Relaxed structures: Mo3CoNi2Si3

Films of Mo3CoNi2Si3 with (100) faces were cut to different thicknesses. Each has the bulk's composition, and bare surfaces. Indices refer to the conventional cell of the ordered crystal (Imm2). On the tetragonal axes of the simpler crystal in which Co and Ni aren't told apart, (100) is of the type {100}. The in-plane lattice was held at the bulk's, and all atoms relaxed.

Mo3CoNi2Si3 (Imm2), relaxed in PBEsol:
{"group": "Imm2", "cell": {"a": 3.684, "b": 4.045, "c": 17.028}, "sites": [["Co", "2b", 0, 0.5, 0.9984], ["Mo", "2a", 0, 0, 0.4112], ["Mo", "2a", 0, 0, 0.5919], ["Mo", "2a", 0, 0, 0.7456], ["Ni", "2b", 0, 0.5, 0.3369], ["Ni", "2b", 0, 0.5, 0.6652], ["Si", "2a", 0, 0, 0.0787], ["Si", "2a", 0, 0, 0.2515], ["Si", "2a", 0, 0, 0.9206]]}

Mo3CoNi2Si3 (Imm2), relaxed in r2SCAN+rVV10:
{"group": "Imm2", "cell": {"a": 3.699, "b": 4.048, "c": 17.033}, "sites": [["Co", "2a", 0, 0, 0.9986], ["Mo", "2b", 0, 0.5, 0.411], ["Mo", "2b", 0, 0.5, 0.5917], ["Mo", "2b", 0, 0.5, 0.7462], ["Ni", "2a", 0, 0, 0.3366], ["Ni", "2a", 0, 0, 0.6652], ["Si", "2b", 0, 0.5, 0.0786], ["Si", "2b", 0, 0.5, 0.2511], ["Si", "2b", 0, 0.5, 0.9209]]}

The (100) surface of Mo3CoNi2Si3 (Imm2), 3.7 Å film, relaxed in r2SCAN:
18
Lattice="4.0539 0 0 0 17.0721 0 0 0 14.8418" pbc="T T F"
Si 0 3.533 5.887
Ni 2.027 2.322 6.111
Co 2.027 9.097 6.24
Si 0 10.425 6.461
Mo 0 1.053 6.59
Ni 0 5.688 6.657
Si 0 7.967 6.847
Mo 0 15.174 7.005
Mo 2.027 4.494 7.304
Mo 0 13.03 7.538
Mo 2.027 6.638 7.837
Si 2.027 16.504 7.995
Ni 2.027 14.224 8.185
Mo 2.027 9.589 8.252
Si 2.027 1.889 8.381
Co 0 0.56 8.602
Ni 0 10.858 8.731
Si 2.027 12.069 8.955

The (100) surface of Mo3CoNi2Si3 (Imm2), 3.7 Å film, relaxed in PBEsol:
18
Lattice="4.0447 0 0 0 17.0285 0 0 0 14.8418" pbc="T T F"
Si 0 3.493 6.014
Co 2.022 9.082 6.133
Ni 2.022 2.285 6.191
Si 0 10.438 6.379
Mo 0 1.001 6.672
Ni 0 5.675 6.693
Si 0 7.965 6.774
Mo 0 15.184 7.052
Mo 2.022 4.476 7.385
Mo 0 12.99 7.457
Mo 2.022 6.67 7.789
Ni 2.022 14.189 8.149
Si 2.022 16.479 8.068
Mo 2.022 9.515 8.17
Si 2.022 1.924 8.463
Co 0 0.568 8.709
Ni 0 10.799 8.65
Si 2.022 12.007 8.828

The (100) surface of Mo3CoNi2Si3 (Imm2), 3.7 Å film, relaxed in r2SCAN+rVV10:
18
Lattice="4.0476 0 0 0 17.0293 0 0 0 14.8418" pbc="T T F"
Si 0 3.523 5.895
Ni 2.024 2.31 6.122
Co 2.024 9.076 6.229
Si 0 10.409 6.446
Mo 0 1.038 6.596
Ni 0 5.675 6.667
Si 0 7.953 6.85
Mo 0 15.142 6.998
Mo 2.024 4.477 7.314
Mo 0 12.991 7.527
Mo 2.024 6.627 7.844
Si 2.024 16.467 7.992
Mo 2.024 9.553 8.246
Ni 2.024 14.19 8.174
Si 2.024 1.894 8.396
Co 0 0.562 8.613
Ni 0 10.825 8.72
Si 2.024 12.037 8.946

The (100) surface of Mo3CoNi2Si3 (Imm2), 5.5 Å film, relaxed in r2SCAN:
27
Lattice="4.0539 0 0 0 17.0721 0 0 0 16.6837" pbc="T T F"
Mo 0 0.956 6.226
Mo 0 15.782 6.233
Si 0 10.296 6.286
Mo 0 12.854 6.38
Ni 2.027 14.201 6.531
Ni 2.027 2.491 6.555
Co 2.027 8.924 6.567
Si 0 3.601 6.877
Si 0 7.814 7.029
Si 2.027 1.142 8.342
Mo 2.027 4.207 8.342
Ni 0 5.568 8.342
Mo 2.027 7.105 8.342
Mo 2.027 10.231 8.342
Ni 0 11.594 8.342
Si 2.027 12.884 8.342
Si 2.027 15.598 8.342
Co 0 16.843 8.342
Si 0 7.814 9.655
Si 0 3.601 9.807
Ni 2.027 2.491 10.129
Co 2.027 8.924 10.117
Ni 2.027 14.201 10.153
Mo 0 12.854 10.304
Si 0 10.296 10.398
Mo 0 0.956 10.458
Mo 0 15.782 10.451

The (100) surface of Mo3CoNi2Si3 (Imm2), 5.5 Å film, relaxed in PBEsol:
27
Lattice="4.0447 0 0 0 17.0285 0 0 0 16.6837" pbc="T T F"
Mo 0 0.961 6.234
Si 0 10.279 6.287
Mo 0 15.726 6.257
Mo 0 12.843 6.413
Ni 2.022 2.481 6.547
Ni 2.022 14.172 6.539
Co 2.022 8.887 6.561
Si 0 3.57 6.912
Si 0 7.799 7.026
Si 2.022 1.151 8.342
Mo 2.022 4.199 8.342
Ni 0 5.577 8.342
Mo 2.022 7.086 8.342
Mo 2.022 10.195 8.342
Ni 0 11.543 8.342
Si 2.022 12.835 8.342
Si 2.022 15.565 8.342
Co 0 16.809 8.342
Si 0 7.799 9.658
Si 0 3.57 9.771
Ni 2.022 2.481 10.137
Co 2.022 8.887 10.123
Ni 2.022 14.172 10.144
Mo 0 12.843 10.271
Mo 0 0.961 10.45
Si 0 10.279 10.397
Mo 0 15.726 10.426

The (100) surface of Mo3CoNi2Si3 (Imm2), 5.5 Å film, relaxed in r2SCAN+rVV10:
27
Lattice="4.0476 0 0 0 17.0293 0 0 0 16.6837" pbc="T T F"
Mo 0 0.958 6.228
Mo 0 15.738 6.236
Si 0 10.266 6.287
Mo 0 12.824 6.383
Ni 2.024 14.169 6.534
Ni 2.024 2.49 6.552
Co 2.024 8.895 6.567
Si 0 3.6 6.861
Si 0 7.785 7.025
Si 2.024 1.147 8.342
Mo 2.024 4.193 8.342
Ni 0 5.544 8.342
Mo 2.024 7.082 8.342
Mo 2.024 10.202 8.342
Ni 0 11.563 8.342
Si 2.024 12.852 8.342
Si 2.024 15.566 8.342
Co 0 16.81 8.342
Si 0 7.785 9.658
Si 0 3.6 9.823
Ni 2.024 2.49 10.131
Co 2.024 8.895 10.117
Ni 2.024 14.169 10.15
Mo 0 12.824 10.301
Si 0 10.266 10.396
Mo 0 15.738 10.447
Mo 0 0.958 10.455

The (100) surface of Mo3CoNi2Si3 (Imm2), 7.4 Å film, relaxed in r2SCAN:
36
Lattice="4.0539 0 0 0 17.0721 0 0 0 18.5255" pbc="T T F"
Si 0 10.355 6.252
Mo 0 0.853 6.377
Si 0 7.808 6.394
Co 2.027 8.883 6.384
Ni 2.027 2.411 6.457
Mo 0 15.73 6.572
Si 0 3.633 6.656
Mo 0 12.905 6.687
Ni 2.027 14.226 6.937
Ni 0 5.805 7.915
Mo 2.027 7.053 7.933
Mo 2.027 4.231 8.083
Mo 2.027 10.139 8.229
Si 2.027 1.236 8.338
Ni 0 11.394 8.453
Si 2.027 12.822 8.68
Si 2.027 15.702 8.657
Co 0 16.999 8.713
Si 0 4.286 9.846
Co 2.027 8.463 9.812
Si 0 7.166 9.868
Ni 2.027 2.858 10.072
Si 0 9.772 10.187
Mo 0 1.603 10.297
Mo 0 12.767 10.442
Ni 2.027 14.341 10.611
Mo 0 15.589 10.592
Ni 0 5.69 11.589
Mo 2.027 4.369 11.839
Si 2.027 12.169 11.869
Mo 2.027 7.194 11.954
Co 0 0.347 12.141
Mo 2.027 9.389 12.149
Ni 0 10.947 12.068
Si 2.027 16.344 12.132
Si 2.027 1.819 12.273

The (100) surface of Mo3CoNi2Si3 (Imm2), 7.4 Å film, relaxed in PBEsol:
36
Lattice="4.0447 0 0 0 17.0285 0 0 0 18.5255" pbc="T T F"
Si 0 10.363 6.261
Mo 0 0.858 6.399
Co 2.022 8.891 6.377
Ni 2.022 2.406 6.479
Si 0 7.809 6.457
Mo 0 15.682 6.596
Si 0 3.594 6.715
Mo 0 12.915 6.805
Ni 2.022 14.218 6.969
Ni 0 5.774 7.864
Mo 2.022 7.033 7.929
Mo 2.022 4.235 8.112
Mo 2.022 10.105 8.24
Si 2.022 1.207 8.34
Ni 0 11.318 8.475
Si 2.022 12.783 8.704
Si 2.022 15.651 8.703
Co 0 16.929 8.717
Si 0 4.269 9.822
Si 0 7.136 9.822
Co 2.022 8.415 9.808
Ni 2.022 2.804 10.051
Si 0 9.721 10.186
Mo 0 1.59 10.285
Mo 0 12.749 10.414
Mo 0 15.547 10.597
Ni 2.022 14.288 10.662
Ni 0 5.703 11.556
Mo 2.022 4.401 11.721
Si 2.022 12.108 11.81
Mo 2.022 7.167 11.929
Ni 0 10.92 12.046
Co 0 0.377 12.149
Mo 2.022 9.372 12.126
Si 2.022 16.324 12.068
Si 2.022 1.848 12.264

The (100) surface of Mo3CoNi2Si3 (Imm2), 7.4 Å film, relaxed in r2SCAN+rVV10:
36
Lattice="4.0476 0 0 0 17.0293 0 0 0 18.5255" pbc="T T F"
Si 0 10.326 6.261
Mo 0 0.857 6.372
Si 0 7.778 6.404
Co 2.024 8.858 6.395
Ni 2.024 2.408 6.452
Si 0 3.629 6.646
Mo 0 15.688 6.565
Mo 0 12.873 6.692
Ni 2.024 14.192 6.933
Ni 0 5.784 7.922
Mo 2.024 7.034 7.945
Mo 2.024 4.217 8.082
Mo 2.024 10.115 8.238
Si 2.024 1.235 8.333
Ni 0 11.367 8.461
Si 2.024 12.796 8.68
Si 2.024 15.663 8.652
Co 0 16.957 8.705
Si 0 4.282 9.845
Co 2.024 8.442 9.82
Si 0 7.148 9.874
Ni 2.024 2.852 10.065
Si 0 9.75 10.193
Mo 0 1.601 10.287
Mo 0 12.732 10.443
Ni 2.024 14.299 10.604
Mo 0 15.549 10.581
Ni 0 5.678 11.593
Mo 2.024 4.359 11.833
Si 2.024 12.144 11.879
Mo 2.024 7.174 11.96
Co 0 0.344 12.13
Ni 0 10.922 12.074
Si 2.024 16.293 12.121
Mo 2.024 9.372 12.153
Si 2.024 1.812 12.265
